Relaxed structures: Sn2GeSSe5

One point defect at a time was put into Sn2GeSSe5: Se-on-Ge antisite; Se interstitial; Cu interstitial. The perfect cell has 36 atoms. Its lattice was held, and the atoms relaxed.

Sn2GeSSe5 (P1), relaxed in PBE+D3(BJ) (our DFT code):
36
Lattice="-0.0112 -7.4783 5.9535 0.0112 -7.4783 -5.9535 9.6979 1.8696 -0.0176" pbc="T T T"
Se 2.236 -7.477 -4.438
Se 8.67 -7.478 -4.394
Se 5.284 -5.609 -4.388
Se 7.54 -9.347 -1.652
Se 7.54 -5.608 -1.652
Se 7.54 -1.869 -1.652
Se 4.188 -11.219 -1.53
S 1.215 -9.348 -1.459
Se 4.188 -7.48 -1.53
S 1.215 -5.609 -1.459
Se 4.188 -3.741 -1.53
S 1.215 -1.869 -1.459
Sn 0.059 -11.217 -0.061
Sn 0.059 -7.478 -0.061
Sn 0.059 -3.739 -0.061
Ge 3.198 -13.087 -0.007
Sn 6.434 -11.218 -0.002
Ge 3.198 -9.348 -0.007
Sn 6.434 -7.479 -0.002
Ge 3.198 -5.609 -0.007
Sn 6.434 -3.739 -0.002
Ge 3.198 -1.87 -0.007
Sn 6.434 0 -0.002
Se 2.225 -11.217 1.515
Se 2.225 -7.477 1.515
Se 2.225 -3.738 1.515
Se 8.659 -11.217 1.56
Se 5.273 -9.348 1.565
Se 8.659 -7.478 1.56
Se 5.273 -5.609 1.565
Se 8.659 -3.739 1.56
Se 5.273 -1.87 1.565
Se 7.529 -5.608 4.302
Se 4.176 -7.48 4.424
S 1.204 -5.609 4.494
Sn 0.048 -7.478 5.892

Sn2GeSSe5 (P1), relaxed in LDA (CP2K):
36
Lattice="-0.0113 -7.4124 5.8544 0.0113 -7.4124 -5.8544 9.6048 1.8531 -0.0176" pbc="T T T"
Se 2.215 -7.412 -4.358
Se 8.585 -7.412 -4.318
Se 5.235 -5.56 -4.316
Se 7.471 -9.265 -1.626
Se 7.471 -5.559 -1.626
Se 7.471 -1.852 -1.626
Se 4.146 -11.12 -1.513
Se 4.146 -7.414 -1.513
Se 4.146 -3.708 -1.513
S 1.205 -9.265 -1.438
S 1.205 -5.559 -1.438
S 1.205 -1.853 -1.438
Sn 0.059 -11.118 -0.051
Sn 0.059 -7.412 -0.051
Sn 0.059 -3.706 -0.051
Ge 3.166 -12.972 -0.007
Sn 6.37 -11.119 -0.006
Ge 3.166 -9.266 -0.007
Sn 6.37 -7.413 -0.006
Ge 3.166 -5.559 -0.007
Sn 6.37 -3.706 -0.006
Ge 3.166 -1.853 -0.007
Sn 6.37 0 -0.006
Se 2.204 -11.118 1.496
Se 8.574 -11.118 1.537
Se 5.224 -9.266 1.538
Se 2.204 -7.412 1.496
Se 8.574 -7.412 1.537
Se 5.224 -5.56 1.538
Se 2.204 -3.705 1.496
Se 8.574 -3.706 1.537
Se 5.224 -1.854 1.538
Se 7.46 -5.559 4.228
Se 4.135 -7.414 4.341
S 1.194 -5.559 4.417
Sn 0.048 -7.412 5.804

A neutral Se-on-Ge antisite in Sn2GeSSe5 (P1), 36-atom cell, relaxed in PBE+D3(BJ) (our DFT code):
36
Lattice="-0.0112 -7.4783 5.9535 0.0112 -7.4783 -5.9535 9.6979 1.8696 -0.0176" pbc="T T T"
Se 2.222 -7.553 -4.407
Se 8.667 -7.476 -4.396
Se 5.317 -5.606 -4.355
Se 7.544 -9.333 -1.656
Se 7.538 -5.608 -1.653
Se 7.548 -1.873 -1.657
Se 4.205 -11.137 -1.552
S 1.216 -9.337 -1.456
Se 4.189 -7.471 -1.527
S 1.211 -5.61 -1.459
Se 4.184 -3.746 -1.529
S 1.21 -1.881 -1.454
Sn 0.064 -11.22 -0.073
Sn 0.058 -7.477 -0.059
Sn 0.055 -3.743 -0.059
Se 3.223 -13.088 0.019
Sn 6.44 -11.204 -0.012
Ge 3.203 -9.325 -0.004
Sn 6.439 -7.473 0.002
Ge 3.199 -5.61 -0.006
Sn 6.437 -3.742 -0.005
Ge 3.198 -1.891 -0.003
Sn 6.434 -0.014 -0.007
Se 2.213 -11.144 1.545
Se 2.229 -7.468 1.519
Se 2.227 -3.748 1.519
Se 8.661 -11.217 1.555
Se 5.284 -9.342 1.564
Se 8.665 -7.481 1.558
Se 5.272 -5.606 1.568
Se 8.653 -3.743 1.559
Se 5.281 -1.878 1.563
Se 7.511 -5.615 4.306
Se 4.193 -7.561 4.402
S 1.118 -5.612 4.441
Sn 0.047 -7.475 5.882

A neutral Se-on-Ge antisite in Sn2GeSSe5 (P1), 36-atom cell, relaxed in LDA (CP2K):
36
Lattice="-0.0113 -7.4124 5.8544 0.0113 -7.4124 -5.8544 9.6048 1.8531 -0.0176" pbc="T T T"
Se 2.197 -7.491 -4.326
Se 8.583 -7.412 -4.319
Se 5.277 -5.557 -4.278
Se 7.475 -9.253 -1.631
Se 7.471 -5.558 -1.629
Se 7.478 -1.855 -1.631
Se 4.166 -11.034 -1.535
Se 4.146 -7.406 -1.51
Se 4.142 -3.713 -1.512
S 1.206 -9.254 -1.436
S 1.202 -5.56 -1.439
S 1.2 -1.865 -1.434
Sn 0.064 -11.119 -0.064
Sn 0.059 -7.411 -0.05
Sn 0.055 -3.711 -0.05
Se 3.187 -12.972 0.013
Sn 6.376 -11.106 -0.012
Ge 3.171 -9.242 -0.002
Sn 6.375 -7.407 -0.005
Ge 3.167 -5.56 -0.007
Sn 6.374 -3.708 -0.011
Ge 3.165 -1.876 -0.001
Sn 6.369 -0.013 -0.008
Se 8.579 -11.116 1.531
Se 2.188 -11.04 1.527
Se 5.236 -9.257 1.538
Se 2.208 -7.4 1.5
Se 8.578 -7.414 1.534
Se 5.223 -5.557 1.539
Se 2.205 -3.717 1.5
Se 8.568 -3.71 1.536
Se 5.232 -1.864 1.538
Se 7.441 -5.565 4.234
Se 4.153 -7.499 4.32
S 1.103 -5.562 4.361
Sn 0.046 -7.411 5.793

A neutral Se interstitial in Sn2GeSSe5 (P1), 36-atom cell, relaxed in PBE+D3(BJ) (our DFT code):
37
Lattice="-0.0112 -7.4783 5.9535 0.0112 -7.4783 -5.9535 9.6979 1.8696 -0.0176" pbc="T T T"
Se 2.126 -7.503 -4.453
Se 8.571 -7.407 -4.402
Se 5.212 -5.568 -4.448
Se 4.127 -11.301 -1.675
Se 7.45 -9.286 -1.7
Se 4.161 -7.316 -1.659
Se 7.46 -5.531 -1.705
Se 7.527 -1.813 -1.661
S 0.992 -9.297 -1.578
Se 4.135 -3.641 -1.621
S 1.063 -5.539 -1.481
S 1.091 -1.846 -1.522
Ge 3.113 -9.299 -0.876
Sn 6.392 -11.232 -0.09
Sn 9.623 -9.375 -0.067
Sn 9.625 -5.468 -0.069
Ge 3.115 -1.816 -0.063
Sn 9.672 -1.802 -0.051
Ge 3.085 -13.191 -0.028
Sn 6.42 -7.383 -0.04
Ge 3.107 -5.414 -0.031
Sn 6.348 -3.653 -0.035
Sn 6.362 0.03 -0.036
Se 8.652 -7.424 1.546
Se 5.249 -5.545 1.533
Se 2.147 -3.602 1.525
Se 5.211 -1.802 1.546
Se 8.537 -11.229 1.555
Se 3.081 -9.262 1.624
Se 8.523 -3.655 1.589
Se 1.985 -11.613 1.665
Se 5.599 -9.321 1.729
Se 1.98 -6.979 1.692
Se 7.449 -5.6 4.218
Se 4.119 -7.461 4.336
S 1.047 -5.564 4.453
Sn 9.649 -5.596 5.818

A neutral Se interstitial in Sn2GeSSe5 (P1), 36-atom cell, relaxed in LDA (CP2K):
37
Lattice="-0.0113 -7.4124 5.8544 0.0113 -7.4124 -5.8544 9.6048 1.8531 -0.0176" pbc="T T T"
Se 2.11 -7.431 -4.381
Se 5.162 -5.522 -4.379
Se 8.49 -7.341 -4.328
Se 4.085 -11.192 -1.657
Se 7.385 -9.205 -1.679
Se 7.39 -5.482 -1.677
S 0.991 -9.214 -1.565
Se 4.116 -7.259 -1.643
Se 4.092 -3.603 -1.594
Se 7.456 -1.798 -1.633
S 1.051 -5.489 -1.46
S 1.087 -1.829 -1.496
Ge 3.077 -9.215 -0.854
Sn 6.326 -11.127 -0.093
Sn 9.534 -9.29 -0.061
Sn 9.535 -5.422 -0.061
Ge 3.087 -1.8 -0.055
Ge 3.056 -13.065 -0.035
Sn 6.352 -7.324 -0.046
Ge 3.079 -5.377 -0.036
Sn 6.29 -3.624 -0.036
Sn 9.58 -1.787 -0.043
Sn 6.301 0.03 -0.041
Se 8.452 -11.129 1.529
Se 8.562 -7.359 1.523
Se 5.197 -5.494 1.503
Se 2.131 -3.576 1.5
Se 5.163 -1.787 1.518
Se 3.045 -9.183 1.609
Se 8.442 -3.626 1.566
Se 1.962 -11.522 1.652
Se 5.558 -9.24 1.709
Se 1.957 -6.905 1.676
Se 7.376 -5.548 4.145
Se 4.074 -7.403 4.262
S 1.038 -5.516 4.374
Sn 9.554 -5.543 5.727

A neutral Cu interstitial in Sn2GeSSe5 (P1), 36-atom cell, relaxed in PBE+D3(BJ) (our DFT code):
37
Lattice="-0.0112 -7.4783 5.9535 0.0112 -7.4783 -5.9535 9.6979 1.8696 -0.0176" pbc="T T T"
Se 2.214 -7.535 -4.528
Se 8.688 -7.437 -4.502
Se 5.293 -5.614 -4.411
Se 8.66 -3.831 -4.347
Cu 1.117 -9.305 -3.316
Se 7.498 -1.88 -1.701
Se 7.546 -9.277 -1.551
Se 7.543 -5.596 -1.562
Se 4.202 -3.741 -1.569
S 1.199 -1.852 -1.603
Se 4.171 -11.097 -1.514
Se 4.183 -7.502 -1.489
S 1.161 -5.659 -1.466
S 1.153 -9.318 -1.184
Sn 0.052 -3.711 -0.191
Ge 3.211 -12.955 -0.089
Ge 3.204 -5.655 -0.074
Ge 3.2 -1.851 -0.14
Sn 6.352 0.034 -0.125
Sn 6.429 -11.191 0.032
Sn 6.408 -3.701 0.033
Sn 0 -11.24 0.134
Sn 6.425 -7.428 0.097
Sn 9.689 -5.516 0.106
Ge 3.239 -9.307 0.159
Se 2.197 -3.621 1.447
Se 5.255 -1.795 1.515
Se 2.249 -11.23 1.594
Se 2.226 -7.408 1.595
Se 5.244 -5.543 1.613
Se 8.64 -3.587 1.611
Se 5.294 -9.331 1.665
Se 8.619 -7.441 1.705
Se 7.486 -5.525 4.241
Se 4.133 -7.428 4.328
S 1.154 -5.482 4.479
Sn 0.05 -7.443 5.743

A neutral Cu interstitial in Sn2GeSSe5 (P1), 36-atom cell, relaxed in LDA (CP2K):
37
Lattice="-0.0113 -7.4124 5.8544 0.0113 -7.4124 -5.8544 9.6048 1.8531 -0.0176" pbc="T T T"
Se 2.194 -7.487 -4.47
Se 8.622 -7.374 -4.452
Se 5.25 -5.576 -4.34
Se 8.58 -3.807 -4.272
Cu 1.108 -9.224 -3.265
Se 7.428 -1.869 -1.694
Se 4.164 -3.723 -1.56
S 1.187 -1.834 -1.616
Se 4.121 -10.989 -1.476
Se 7.467 -9.189 -1.502
Se 7.469 -5.56 -1.523
Se 4.139 -7.441 -1.446
S 1.153 -5.621 -1.447
S 1.142 -9.237 -1.149
Sn 0.057 -3.681 -0.209
Ge 3.173 -1.836 -0.172
Ge 3.177 -12.839 -0.077
Ge 3.171 -5.606 -0.059
Sn 6.292 0.035 -0.144
Sn 6.362 -11.091 0.041
Sn 6.347 -3.67 0.021
Sn 9.603 -9.284 0.136
Sn 6.357 -7.363 0.122
Sn 9.597 -5.469 0.12
Ge 3.202 -9.225 0.18
Se 2.178 -3.572 1.404
Se 5.203 -1.778 1.465
Se 2.225 -11.14 1.591
Se 2.2 -7.334 1.59
Se 5.198 -5.482 1.598
Se 8.558 -3.546 1.576
Se 5.242 -9.255 1.663
Se 8.536 -7.371 1.703
Se 4.095 -7.351 4.235
Se 7.411 -5.461 4.159
S 1.141 -5.422 4.403
Sn 0.052 -7.374 5.632
